Computed properties of YCuAgSn (F-43m)

YCuAgSn was built from YPdAgSn (F-43m) by replacing Pd by Cu.

How was it computed?
The geometry is from r2SCAN (our DFT code, 500 eV cutoff) under symmetry constraints. Values from the hybrid HSE06 (our DFT code) follow a separate relaxation.

Computing times, on virtual CPUs of a shared AMD EPYC server
Method | k-points | One run
r2SCAN (our DFT code) | 9×9×9 | 32 s on 1 CPU
r2SCAN-L (VASP) | 9×9×9 | not given
TPSS (VASP) | 9×9×9 | not given
HSE06 (our DFT code) | 9×9×9 | 1.8 min on 6 CPUs
One run is the wall time to compute the 4-atom cell from scratch, at fixed geometry with those k-points, plus any analysis of its bands, orbitals and charges, which differs between methods.

The plasma energy is the unscreened one, from the bands' slopes on the Fermi surface, which was sampled on a fine grid of its own, and not on the k-mesh. It is not the plasmon's energy, which is shifted by transitions between bands. Among metals that have been measured, Drude fits to optical data mostly come within 10% of such values for simple and noble metals. They are up to about 40% lower for transition metals and their compounds, and lower still for strongly correlated ones. The resistivity is only the part that phonons cause in a perfect, ordered crystal, by the Boltzmann equation with harmonic phonons and no thermal expansion. In tests, half of 74 compounds measured 1.1 to 2 times r2SCAN's value, or 1.2 to 2.1 times PBEsol's, in part from their defects. A quarter measured more, carbides often several times as much, and a few about a third less than was computed. HSE06 tends to make a metal's bands too wide and its moments too large, so a GGA is often nearer to measurement.

Where are the atoms?
The crystal is cubic, F-43m (No. 216), with a = 6.802 Å. Its sites are Y 4a (0, 0, 0); Cu 4c (1/4, 1/4, 1/4); Ag 4d (1/4, 1/4, 3/4); Sn 4b (0, 0, 1/2).

What does the calculation predict?
Property | Method and value
Formation energy (eV/atom) | r2SCAN gives −0.342, HSE06 gives −0.400
Volume per atom (Å³) | r2SCAN gives 19.67, HSE06 gives 19.83
Resistivity from phonons at 300 K (mean over directions), in μΩ cm | r2SCAN gives 21.4
Drude plasma energy (mean over directions), in eV | r2SCAN gives 5.78

It has no band gap in r2SCAN. It has none in HSE06 either.

What is known of its stability?
At 0 K, r2SCAN finds no imaginary vibration in a supercell of 108 atoms.